Computed properties of Nb2Mo2Se5Te3 (Pm)

The starting structure is that of MoSe2 (P6_3/mmc), with 3/8 of the Se replaced by Te and 1/2 of the Mo replaced by Nb in one ordered arrangement.

The geometry is from PBE+D3(BJ) (VASP, 450 eV cutoff) under symmetry constraints. Values from r2SCAN+rVV10 (VASP) follow a separate relaxation.

Computing times, on virtual CPUs of a shared server
Method | k-points | One run
PBE+D3(BJ) (VASP) | 5×9×2 | 3.8 min on 2 CPUs
r2SCAN+rVV10 (VASP) | 5×9×2 | 3.4 min on 16 CPUs
One run is the wall time to compute the 12-atom cell from scratch, at fixed geometry with those k-points, plus any analysis of its bands, orbitals and charges, which differs between methods.

The density of states is a broadened average over interpolated bands, and can be 20% or more from the value at the Fermi level itself.

Method | Formation energy (eV/atom) | Volume per atom (Å³) | Density of states within 0.4 eV of E_F (states/eV per atom)
PBE+D3(BJ) | −0.592 | 22.08 | 0.43
r2SCAN+rVV10 | n/a | 23.46 | 0.38

It has no band gap in PBE+D3(BJ).

data_Nb2Mo2Se5Te3
_symmetry_space_group_name_H-M 'Pm'
_symmetry_Int_Tables_number 6
_cell_length_a 5.944
_cell_length_b 3.422
_cell_length_c 13.023
_cell_angle_alpha 90
_cell_angle_beta 90.23
_cell_angle_gamma 90
loop_
_atom_site_label
_atom_site_fract_x
_atom_site_fract_y
_atom_site_fract_z
Se1 0.1665 0 0.8716
Se2 0.3369 0.5 0.3865
Se3 0.1671 0 0.6087
Se4 0.8348 0 0.3862
Se5 0.6628 0.5 0.6147
Nb1 0.3214 0.5 0.7404
Nb2 0.8425 0 0.7381
Mo1 0.1683 0 0.2642
Mo2 0.6675 0.5 0.2629
Te1 0.3317 0.5 0.1201
Te2 0.6652 0.5 0.8859
Te3 0.8354 0 0.1206